Relaxed structures: Y6CoCu5

In Y6CoCu5, one Cu atom in 10 (site 2 of 3) was replaced by Li, Ni or Au. All runs used one cell of 24 atoms, in which the atoms and the lattice relaxed.

Y6CoCu5 (C2/m), relaxed in r2SCAN (our DFT code):
{"group": "C2/m", "cell": {"a": 8.428, "b": 14.582, "c": 4.866, "beta": 125.23}, "sites": [["Co", "2c", 0, 0, 0.5], ["Cu", "2b", 0, 0.5, 0], ["Cu", "4g", 0, 0.1662, 0], ["Cu", "4h", 0, 0.3352, 0.5], ["Y", "4i", 0.2431, 0, 0.2433], ["Y", "8j", 0.246, 0.1636, 0.7462]]}

Y6CoCu5 (C2/m), relaxed in PBEsol (our DFT code):
{"group": "C2/m", "cell": {"a": 8.336, "b": 14.399, "c": 4.816, "beta": 125.22}, "sites": [["Co", "2c", 0, 0, 0.5], ["Cu", "2b", 0, 0.5, 0], ["Cu", "4g", 0, 0.1689, 0], ["Cu", "4h", 0, 0.3341, 0.5], ["Y", "4i", 0.2425, 0, 0.2429], ["Y", "8j", 0.2458, 0.1631, 0.7459]]}

Y6CoCu5 (C2/m), relaxed in BEEF-vdW (VASP):
{"group": "C2/m", "cell": {"a": 8.507, "b": 14.69, "c": 4.914, "beta": 125.2}, "sites": [["Co", "2c", 0, 0, 0.5], ["Cu", "2b", 0, 0.5, 0], ["Cu", "4g", 0, 0.1692, 0], ["Cu", "4h", 0, 0.334, 0.5], ["Y", "4i", 0.2419, 0, 0.2423], ["Y", "8j", 0.2454, 0.1628, 0.7456]]}

Y6CoCu5 (C2/m), relaxed in r2SCAN+rVV10 (our DFT code):
{"group": "C2/m", "cell": {"a": 8.392, "b": 14.519, "c": 4.844, "beta": 125.23}, "sites": [["Co", "2c", 0, 0, 0.5], ["Cu", "2b", 0, 0.5, 0], ["Cu", "4g", 0, 0.1663, 0], ["Cu", "4h", 0, 0.3351, 0.5], ["Y", "4i", 0.2432, 0, 0.2434], ["Y", "8j", 0.2461, 0.1636, 0.7462]]}

Y6CoCu5 (C2/m), relaxed in HSE06 (our DFT code):
{"group": "C2/m", "cell": {"a": 8.485, "b": 14.687, "c": 4.896, "beta": 125.18}, "sites": [["Co", "2c", 0, 0, 0.5], ["Cu", "2b", 0, 0.5, 0], ["Cu", "4g", 0, 0.1651, 0], ["Cu", "4h", 0, 0.3359, 0.5], ["Y", "4i", 0.2416, 0, 0.2419], ["Y", "8j", 0.245, 0.1628, 0.7451]]}

Li substituting for Cu (site 2 of 3) in Y6CoCu5 (C2/m), 1 in 10, relaxed in r2SCAN (our DFT code):
24
Lattice="-2.4436 -3.4505 -7.3142 2.4436 3.4505 -7.3142 4.894 -6.9058 0" pbc="T T T"
Y 2.504 -5.181 -12.249
Y 2.39 -1.725 -12.249
Cu 0 0 -12.213
Cu 2.382 -6.909 -9.785
Cu 2.447 -3.453 -9.769
Cu 2.512 0.003 -9.785
Y 4.895 -5.17 -9.705
Y -0.001 -1.736 -9.705
Y 2.46 -8.674 -7.322
Y 2.461 -5.148 -7.343
Co 4.882 -3.465 -7.283
Co 0.012 -3.441 -7.283
Y 2.433 -1.757 -7.343
Cu 0 0 -7.322
Y 2.434 1.768 -7.322
Cu 2.44 -6.812 -4.888
Y 4.949 -5.181 -4.926
Y -0.055 -1.725 -4.926
Cu 2.454 -0.094 -4.888
Li 2.447 -3.453 -4.838
Cu 0 0 -2.418
Y 2.448 -5.254 -2.333
Y 2.446 -1.652 -2.333
Cu 2.447 -3.453 -0.003

Li substituting for Cu (site 2 of 3) in Y6CoCu5 (C2/m), 1 in 10, relaxed in PBEsol (our DFT code):
24
Lattice="-2.4163 -3.4118 -7.2247 2.4163 3.4118 -7.2247 4.8413 -6.8296 0" pbc="T T T"
Y 2.475 -5.125 -12.103
Y 2.366 -1.704 -12.103
Cu 0 0 -12.023
Cu 2.363 -6.834 -9.68
Cu 2.421 -3.415 -9.689
Cu 2.478 0.004 -9.68
Y 4.843 -5.107 -9.581
Y -0.001 -1.722 -9.581
Y 2.434 -5.09 -7.257
Y 2.407 -1.739 -7.257
Y 2.434 -8.583 -7.23
Co 0.02 -3.402 -7.185
Co 4.821 -3.428 -7.185
Cu 0 0 -7.232
Y 2.407 1.753 -7.23
Y 4.893 -5.124 -4.871
Y -0.052 -1.706 -4.871
Cu 2.415 -6.736 -4.813
Li 2.421 -3.415 -4.763
Cu 2.426 -0.094 -4.813
Cu 0 0 -2.431
Y 2.422 -5.194 -2.296
Y 2.419 -1.635 -2.296
Cu 2.421 -3.415 0.001

Li substituting for Cu (site 2 of 3) in Y6CoCu5 (C2/m), 1 in 10, relaxed in BEEF-vdW (VASP):
24
Lattice="-2.4632 -3.4804 -7.3666 2.4632 3.4804 -7.3666 4.9349 -6.9667 0" pbc="T T T"
Cu 2.467 -3.483 -14.731
Y 2.513 -5.236 -12.342
Y 2.422 -1.731 -12.342
Cu 0 0 -12.244
Cu 2.416 -6.971 -9.866
Cu 2.467 -3.483 -9.874
Cu 2.519 0.004 -9.866
Y 4.937 -5.204 -9.761
Y -0.002 -1.762 -9.761
Y 2.478 -8.761 -7.368
Y 2.479 -5.186 -7.394
Y 2.456 -1.781 -7.394
Cu 0 0 -7.37
Y 2.457 1.795 -7.368
Co 0.024 -3.476 -7.329
Co 4.911 -3.491 -7.329
Y 4.978 -5.218 -4.969
Y -0.043 -1.748 -4.969
Cu 2.463 -6.881 -4.913
Li 2.467 -3.483 -4.881
Cu 2.472 -0.086 -4.913
Cu 0 0 -2.477
Y 2.469 -5.29 -2.352
Y 2.466 -1.676 -2.352

Li substituting for Cu (site 2 of 3) in Y6CoCu5 (C2/m), 1 in 10, relaxed in r2SCAN+rVV10 (our DFT code):
24
Lattice="-2.4331 -3.4363 -7.2832 2.4331 3.4363 -7.2832 4.8719 -6.8766 0" pbc="T T T"
Y 2.491 -5.16 -12.196
Y 2.381 -1.717 -12.196
Cu 0 0 -12.159
Cu 2.374 -6.879 -9.743
Y 4.873 -5.148 -9.666
Cu 2.436 -3.438 -9.73
Y -0.001 -1.729 -9.666
Cu 2.498 0.003 -9.743
Y 2.448 -8.636 -7.29
Y 2.449 -5.127 -7.312
Co 4.861 -3.45 -7.253
Co 0.011 -3.426 -7.253
Y 2.423 -1.75 -7.312
Cu 0 0 -7.291
Y 2.424 1.76 -7.29
Cu 2.429 -6.786 -4.866
Y 4.926 -5.159 -4.903
Y -0.054 -1.717 -4.903
Cu 2.443 -0.091 -4.866
Li 2.436 -3.438 -4.818
Cu 0 0 -2.409
Y 2.437 -5.23 -2.325
Y 2.435 -1.646 -2.325
Cu 2.436 -3.438 -0.003

Li substituting for Cu (site 2 of 3) in Y6CoCu5 (C2/m), 1 in 10, relaxed in HSE06 (our DFT code):
24
Lattice="-2.4576 -3.4741 -7.365 2.4576 3.4741 -7.365 4.9215 -6.9528 0" pbc="T T T"
Y 2.508 -5.227 -12.346
Y 2.413 -1.725 -12.346
Cu 0 0 -12.31
Cu 2.401 -6.955 -9.836
Y 4.922 -5.196 -9.761
Cu 2.461 -3.476 -9.82
Y -0.001 -1.757 -9.761
Cu 2.52 0.002 -9.836
Y 2.472 -8.744 -7.371
Y 2.473 -5.166 -7.384
Y 2.448 -1.786 -7.384
Cu 0 0 -7.372
Y 2.45 1.791 -7.371
Co 0.01 -3.466 -7.34
Co 4.912 -3.486 -7.34
Y 4.968 -5.202 -4.973
Y -0.046 -1.751 -4.973
Cu 2.454 -6.869 -4.932
Li 2.461 -3.476 -4.885
Cu 2.467 -0.083 -4.932
Cu 0 0 -2.417
Y 2.461 -5.292 -2.348
Y 2.46 -1.661 -2.348
Cu 2.461 -3.476 -0.007

Ni substituting for Cu (site 2 of 3) in Y6CoCu5 (C2/m), 1 in 10, relaxed in r2SCAN (our DFT code):
24
Lattice="-2.4255 -3.4285 -7.2838 2.4255 3.4285 -7.2838 4.8582 -6.862 0" pbc="T T T"
Y 2.395 -5.185 -12.178
Y 2.464 -1.677 -12.178
Cu 0 0 -12.144
Cu 2.438 -6.86 -9.674
Y 4.857 -5.114 -9.666
Cu 2.429 -3.431 -9.702
Y 0.002 -1.748 -9.666
Cu 2.42 -0.002 -9.674
Y 2.426 -8.623 -7.279
Y 2.427 -5.087 -7.271
Co 0.002 -3.432 -7.283
Co 4.856 -3.43 -7.283
Y 2.431 -1.775 -7.271
Cu 0 0 -7.268
Y 2.432 1.761 -7.279
Cu 2.439 -6.888 -4.881
Y 4.824 -5.103 -4.895
Ni 2.429 -3.431 -4.906
Y 0.034 -1.759 -4.895
Cu 2.419 0.026 -4.881
Y 2.428 -5.152 -2.409
Y 2.43 -1.71 -2.409
Cu 0 0 -2.43
Cu 2.429 -3.431 -0.003

Ni substituting for Cu (site 2 of 3) in Y6CoCu5 (C2/m), 1 in 10, relaxed in PBEsol (our DFT code):
24
Lattice="-2.4003 -3.3927 -7.1938 2.4003 3.3927 -7.1938 4.8071 -6.7899 0" pbc="T T T"
Y 2.37 -5.133 -12.034
Y 2.437 -1.657 -12.034
Cu 0 0 -11.953
Cu 2.422 -6.787 -9.562
Cu 2.404 -3.395 -9.618
Cu 2.385 -0.003 -9.562
Y 4.806 -5.057 -9.538
Y 0.001 -1.733 -9.538
Y 2.399 -8.538 -7.189
Y 2.4 -5.03 -7.179
Co 0 -3.398 -7.197
Co 4.807 -3.392 -7.197
Y 2.407 -1.76 -7.179
Cu 0 0 -7.185
Y 2.408 1.748 -7.189
Cu 2.412 -6.822 -4.805
Y 4.773 -5.048 -4.843
Ni 2.404 -3.395 -4.811
Y 0.034 -1.742 -4.843
Cu 2.395 0.032 -4.805
Y 2.403 -5.097 -2.377
Y 2.404 -1.693 -2.377
Cu 0 0 -2.44
Cu 2.404 -3.395 -0.003

Ni substituting for Cu (site 2 of 3) in Y6CoCu5 (C2/m), 1 in 10, relaxed in BEEF-vdW (VASP):
24
Lattice="-2.4472 -3.464 -7.3353 2.4472 3.464 -7.3353 4.902 -6.9334 0" pbc="T T T"
Y 2.415 -5.246 -12.275
Y 2.487 -1.688 -12.275
Cu 0 0 -12.182
Cu 2.469 -6.93 -9.754
Cu 2.451 -3.467 -9.814
Cu 2.433 -0.004 -9.754
Y 4.901 -5.161 -9.721
Y 0.001 -1.772 -9.721
Y 2.446 -8.722 -7.33
Y 2.447 -5.131 -7.321
Co -0.001 -3.468 -7.339
Co 4.903 -3.466 -7.339
Y 2.455 -1.802 -7.321
Cu 0 0 -7.325
Y 2.456 1.789 -7.33
Cu 2.456 -6.966 -4.898
Y 4.865 -5.152 -4.942
Ni 2.451 -3.467 -4.9
Y 0.037 -1.781 -4.942
Cu 2.446 0.032 -4.898
Cu 0 0 -2.491
Y 2.451 -5.205 -2.421
Y 2.451 -1.728 -2.421
Cu 2.451 -3.467 0

Ni substituting for Cu (site 2 of 3) in Y6CoCu5 (C2/m), 1 in 10, relaxed in r2SCAN+rVV10 (our DFT code):
24
Lattice="-2.4151 -3.415 -7.2517 2.4151 3.415 -7.2517 4.8359 -6.8341 0" pbc="T T T"
Y 2.384 -5.163 -12.124
Y 2.452 -1.671 -12.124
Cu 0 0 -12.087
Cu 2.418 -3.417 -9.661
Cu 2.427 -6.832 -9.632
Y 4.834 -5.094 -9.624
Y 0.002 -1.74 -9.624
Cu 2.409 -0.002 -9.632
Co 0.002 -3.419 -7.251
Co 4.834 -3.415 -7.251
Y 2.414 -8.588 -7.247
Y 2.415 -5.068 -7.239
Y 2.421 -1.767 -7.239
Cu 0 0 -7.236
Y 2.422 1.754 -7.247
Cu 2.427 -6.86 -4.86
Y 4.803 -5.083 -4.873
Ni 2.418 -3.417 -4.88
Y 0.033 -1.751 -4.873
Cu 2.408 0.026 -4.86
Y 2.417 -5.131 -2.4
Y 2.419 -1.703 -2.4
Cu 0 0 -2.422
Cu 2.418 -3.417 -0.003

Ni substituting for Cu (site 2 of 3) in Y6CoCu5 (C2/m), 1 in 10, relaxed in HSE06 (our DFT code):
24
Lattice="-2.437 -3.4516 -7.3393 2.437 3.4516 -7.3393 4.8832 -6.9097 0" pbc="T T T"
Y 2.395 -5.233 -12.278
Y 2.488 -1.677 -12.278
Cu 0 0 -12.252
Cu 2.442 -3.455 -9.762
Cu 2.456 -6.909 -9.727
Y 4.882 -5.14 -9.729
Y 0.001 -1.769 -9.729
Cu 2.427 -0.001 -9.727
Y 2.439 -8.694 -7.331
Y 2.44 -5.11 -7.328
Co 0.005 -3.457 -7.337
Co 4.878 -3.453 -7.337
Y 2.443 -1.8 -7.328
Cu 0 0 -7.322
Y 2.445 1.785 -7.331
Ni 2.442 -3.455 -5.004
Cu 2.452 -6.946 -4.927
Y 4.837 -5.129 -4.941
Y 0.046 -1.78 -4.941
Cu 2.431 0.036 -4.927
Y 2.442 -5.191 -2.418
Y 2.442 -1.719 -2.418
Cu 0 0 -2.432
Cu 2.442 -3.455 -0.001

Au substituting for Cu (site 2 of 3) in Y6CoCu5 (C2/m), 1 in 10, relaxed in r2SCAN (our DFT code):
24
Lattice="-2.4429 -3.4527 -7.3145 2.4429 3.4527 -7.3145 4.8886 -6.9073 0" pbc="T T T"
Y 2.478 -5.187 -12.236
Y 2.411 -1.72 -12.236
Cu 0 0 -12.207
Cu 2.449 -6.908 -9.723
Y 4.892 -5.16 -9.701
Cu 2.444 -3.454 -9.746
Y -0.003 -1.747 -9.701
Cu 2.439 0.001 -9.723
Y 2.447 -8.687 -7.326
Y 2.449 -5.156 -7.34
Co 4.899 -3.462 -7.313
Co -0.01 -3.445 -7.313
Y 2.44 -1.751 -7.34
Cu 0 0 -7.292
Y 2.442 1.78 -7.326
Cu 2.454 -6.923 -4.907
Y 4.923 -5.168 -4.922
Au 2.444 -3.454 -4.858
Y -0.034 -1.74 -4.922
Cu 2.434 0.015 -4.907
Cu 0 0 -2.461
Y 2.447 -5.232 -2.364
Y 2.442 -1.675 -2.364
Cu 2.444 -3.454 -0.002

Au substituting for Cu (site 2 of 3) in Y6CoCu5 (C2/m), 1 in 10, relaxed in PBEsol (our DFT code):
24
Lattice="-2.4168 -3.4148 -7.2243 2.4168 3.4148 -7.2243 4.8416 -6.8352 0" pbc="T T T"
Y 2.457 -5.134 -12.094
Y 2.385 -1.701 -12.094
Cu 0 0 -12.016
Cu 2.421 -3.418 -9.67
Cu 2.425 -6.835 -9.622
Y 4.844 -5.106 -9.576
Y -0.003 -1.729 -9.576
Cu 2.416 0 -9.622
Y 2.426 -8.599 -7.236
Y 2.428 -5.097 -7.25
Co -0.007 -3.404 -7.215
Co 4.848 -3.431 -7.215
Y 2.414 -1.738 -7.25
Cu 0 0 -7.209
Y 2.415 1.763 -7.236
Y 4.877 -5.113 -4.87
Y -0.035 -1.722 -4.87
Cu 2.431 -6.839 -4.827
Au 2.421 -3.418 -4.765
Cu 2.41 0.003 -4.827
Cu 0 0 -2.472
Y 2.424 -5.182 -2.323
Y 2.417 -1.654 -2.323
Cu 2.421 -3.418 -0.003

Au substituting for Cu (site 2 of 3) in Y6CoCu5 (C2/m), 1 in 10, relaxed in BEEF-vdW (VASP):
24
Lattice="-2.4655 -3.4845 -7.3683 2.4655 3.4845 -7.3683 4.9398 -6.9752 0" pbc="T T T"
Y 2.506 -5.243 -12.34
Y 2.434 -1.732 -12.34
Cu 0 0 -12.249
Cu 2.47 -3.488 -9.868
Cu 2.48 -6.973 -9.81
Y 4.943 -5.207 -9.764
Y -0.003 -1.769 -9.764
Cu 2.46 -0.002 -9.81
Y 2.475 -8.778 -7.379
Y 2.478 -5.196 -7.393
Co -0.008 -3.476 -7.364
Co 4.948 -3.5 -7.364
Y 2.462 -1.779 -7.393
Cu 0 0 -7.358
Y 2.464 1.803 -7.379
Y 4.975 -5.217 -4.971
Y -0.035 -1.758 -4.971
Cu 2.476 -6.982 -4.923
Au 2.47 -3.488 -4.856
Cu 2.464 0.007 -4.923
Cu 0 0 -2.518
Y 2.474 -5.289 -2.365
Y 2.466 -1.686 -2.365
Cu 2.47 -3.488 -0.002

Au substituting for Cu (site 2 of 3) in Y6CoCu5 (C2/m), 1 in 10, relaxed in r2SCAN+rVV10 (our DFT code):
24
Lattice="-2.4322 -3.4382 -7.2824 2.4322 3.4382 -7.2824 4.8665 -6.8778 0" pbc="T T T"
Y 2.468 -5.164 -12.181
Y 2.399 -1.714 -12.181
Cu 0 0 -12.152
Cu 2.435 -6.879 -9.684
Y 4.869 -5.14 -9.66
Cu 2.433 -3.439 -9.706
Y -0.003 -1.738 -9.66
Cu 2.432 0.001 -9.684
Y 2.436 -8.649 -7.295
Y 2.437 -5.136 -7.308
Co -0.008 -3.431 -7.278
Co 4.875 -3.447 -7.278
Y 2.429 -1.742 -7.308
Cu 0 0 -7.258
Y 2.431 1.771 -7.295
Cu 2.444 -6.889 -4.884
Y 4.902 -5.146 -4.899
Y -0.035 -1.732 -4.899
Cu 2.423 0.011 -4.884
Au 2.433 -3.439 -4.835
Cu 0 0 -2.453
Y 2.436 -5.21 -2.354
Y 2.431 -1.667 -2.354
Cu 2.433 -3.439 -0.003

Au substituting for Cu (site 2 of 3) in Y6CoCu5 (C2/m), 1 in 10, relaxed in HSE06 (our DFT code):
24
Lattice="-2.456 -3.4773 -7.3641 2.456 3.4773 -7.3641 4.9146 -6.9565 0" pbc="T T T"
Y 2.483 -5.235 -12.326
Y 2.432 -1.721 -12.326
Cu 0 0 -12.302
Cu 2.459 -6.959 -9.782
Y 4.918 -5.186 -9.754
Cu 2.457 -3.478 -9.796
Y -0.003 -1.771 -9.754
Cu 2.455 0.002 -9.782
Y 2.457 -8.76 -7.373
Y 2.459 -5.182 -7.389
Co -0.007 -3.47 -7.36
Co 4.922 -3.487 -7.36
Y 2.456 -1.774 -7.389
Y 2.458 1.803 -7.373
Cu 0 0 -7.337
Cu 2.467 -6.968 -4.954
Y 4.941 -5.195 -4.966
Y -0.027 -1.761 -4.966
Cu 2.448 0.011 -4.954
Au 2.457 -3.478 -4.914
Cu 0 0 -2.463
Y 2.46 -5.268 -2.379
Y 2.455 -1.688 -2.379
Cu 2.457 -3.478 0
